Relaxed structures: Nb3B2

In Nb3B2, every B atom was replaced by C, Al, P or Ga. Each began in the structure of Nb3B2, and the atoms and the lattice relaxed within its symmetry.

Nb3B2 (P4/mbm), relaxed in PBEsol (our DFT code):
{"group": "P4/mbm", "cell": {"a": 6.167, "c": 3.269}, "sites": [["B", "4g", 0.1059, 0.3941, 0], ["Nb", "2a", 0, 0, 0], ["Nb", "4h", 0.1785, 0.6785, 0.5]]}

Nb3C2 (P4/mbm), relaxed in PBEsol (our DFT code):
{"group": "P4/mbm", "cell": {"a": 6.133, "c": 3.147}, "sites": [["C", "4g", 0.1493, 0.3507, 0], ["Nb", "2a", 0, 0, 0], ["Nb", "4h", 0.1569, 0.6569, 0.5]]}

Nb3C2 (P4/mbm), relaxed in SOGGA (VASP):
{"group": "P4/mbm", "cell": {"a": 6.114, "c": 3.136}, "sites": [["C", "4g", 0.1481, 0.3519, 0], ["Nb", "2a", 0, 0, 0], ["Nb", "4h", 0.1571, 0.6571, 0.5]]}

Nb3Al2 (P4/mbm), relaxed in PBEsol (our DFT code):
{"group": "P4/mbm", "cell": {"a": 6.96, "c": 3.469}, "sites": [["Al", "4g", 0.126, 0.374, 0], ["Nb", "2a", 0, 0, 0], ["Nb", "4h", 0.1746, 0.6746, 0.5]]}

Nb3Al2 (P4/mbm), relaxed in SOGGA (VASP):
{"group": "P4/mbm", "cell": {"a": 6.949, "c": 3.458}, "sites": [["Al", "4g", 0.126, 0.374, 0], ["Nb", "2a", 0, 0, 0], ["Nb", "4h", 0.1745, 0.6745, 0.5]]}

Nb3Al2 (P4/mbm), relaxed in HISS (our DFT code):
{"group": "P4/mbm", "cell": {"a": 6.954, "c": 3.473}, "sites": [["Al", "4g", 0.1257, 0.3743, 0], ["Nb", "2a", 0, 0, 0], ["Nb", "4h", 0.1744, 0.6744, 0.5]]}

Nb3Al2 (P4/mbm), relaxed in HSE06 (our DFT code):
{"group": "P4/mbm", "cell": {"a": 6.969, "c": 3.483}, "sites": [["Al", "4g", 0.1259, 0.3741, 0], ["Nb", "2a", 0, 0, 0], ["Nb", "4h", 0.1744, 0.6744, 0.5]]}

Nb3P2 (P4/mbm), relaxed in PBEsol (our DFT code):
{"group": "P4/mbm", "cell": {"a": 6.668, "c": 3.39}, "sites": [["Nb", "2a", 0, 0, 0], ["Nb", "4h", 0.1541, 0.6541, 0.5], ["P", "4g", 0.1436, 0.3564, 0]]}

Nb3P2 (P4/mbm), relaxed in SOGGA (VASP):
{"group": "P4/mbm", "cell": {"a": 6.635, "c": 3.382}, "sites": [["Nb", "2a", 0, 0, 0], ["Nb", "4h", 0.1551, 0.6551, 0.5], ["P", "4g", 0.1422, 0.3578, 0]]}

Nb3Ga2 (P4/mbm), relaxed in SOGGA (VASP):
{"group": "P4/mbm", "cell": {"a": 6.854, "c": 3.464}, "sites": [["Ga", "4g", 0.1257, 0.3743, 0], ["Nb", "2a", 0, 0, 0], ["Nb", "4h", 0.1755, 0.6755, 0.5]]}

Nb3C2 (P4/mbm), held on the lattice of Nb3B2, relaxed in PBEsol (our DFT code):
{"group": "P4/mbm", "cell": {"a": 6.167, "c": 3.269}, "sites": [["C", "4g", 0.1534, 0.3466, 0], ["Nb", "2a", 0, 0, 0], ["Nb", "4h", 0.1592, 0.6592, 0.5]]}

Nb3C2 (P4/mbm), held on the lattice of Nb3B2, relaxed in SOGGA (VASP):
{"group": "P4/mbm", "cell": {"a": 6.153, "c": 3.258}, "sites": [["C", "4g", 0.1518, 0.3482, 0], ["Nb", "2a", 0, 0, 0], ["Nb", "4h", 0.1591, 0.6591, 0.5]]}

Nb3C2 (P4/mbm), held on the lattice of Nb3B2, relaxed in r2SCAN (our DFT code):
{"group": "P4/mbm", "cell": {"a": 6.206, "c": 3.295}, "sites": [["C", "4g", 0.1565, 0.3435, 0], ["Nb", "2a", 0, 0, 0], ["Nb", "4h", 0.1589, 0.6589, 0.5]]}

Nb3C2 (P4/mbm), held on the lattice of Nb3B2, relaxed in HSE06 (our DFT code):
{"group": "P4/mbm", "cell": {"a": 6.178, "c": 3.285}, "sites": [["C", "4g", 0.1554, 0.3446, 0], ["Nb", "2a", 0, 0, 0], ["Nb", "4h", 0.1585, 0.6585, 0.5]]}
